Relaxed structures: MnSe

Biaxial strain was applied to MnSe in the (10-10) plane. Positive strain is tensile. The atoms and the rest of the lattice relaxed, so that the only stress is the imposed one.

MnSe (P63/mmc), +0.5% biaxial strain in the (10-10) plane, spin-polarized, relaxed in PBEsol (VASP):
{"group": "Cmcm", "cell": {"a": 3.695, "b": 6.344, "c": 6.079}, "sites": [["Mn", "4a", 0, 0, 0], ["Se", "4c", 0, 0.3337, 0.75]]}

MnSe (P63/mmc), +1% biaxial strain in the (10-10) plane, spin-polarized, relaxed in PBEsol (VASP):
{"group": "Cmcm", "cell": {"a": 3.714, "b": 6.322, "c": 6.109}, "sites": [["Mn", "4a", 0, 0, 0], ["Se", "4c", 0, 0.3341, 0.75]]}

MnSe (P63/mmc), +1.5% biaxial strain in the (10-10) plane, spin-polarized, relaxed in PBEsol (VASP):
{"group": "Cmcm", "cell": {"a": 3.732, "b": 6.3, "c": 6.139}, "sites": [["Mn", "4a", 0, 0, 0], ["Se", "4c", 0, 0.3344, 0.75]]}

MnSe (P63/mmc), +1.5% biaxial strain in the (10-10) plane, other dimensions held, spin-polarized, relaxed in PBEsol (VASP):
{"group": "Cmcm", "cell": {"a": 3.732, "b": 6.369, "c": 6.139}, "sites": [["Mn", "4a", 0, 0, 0], ["Se", "4c", 0, 0.3339, 0.75]]}
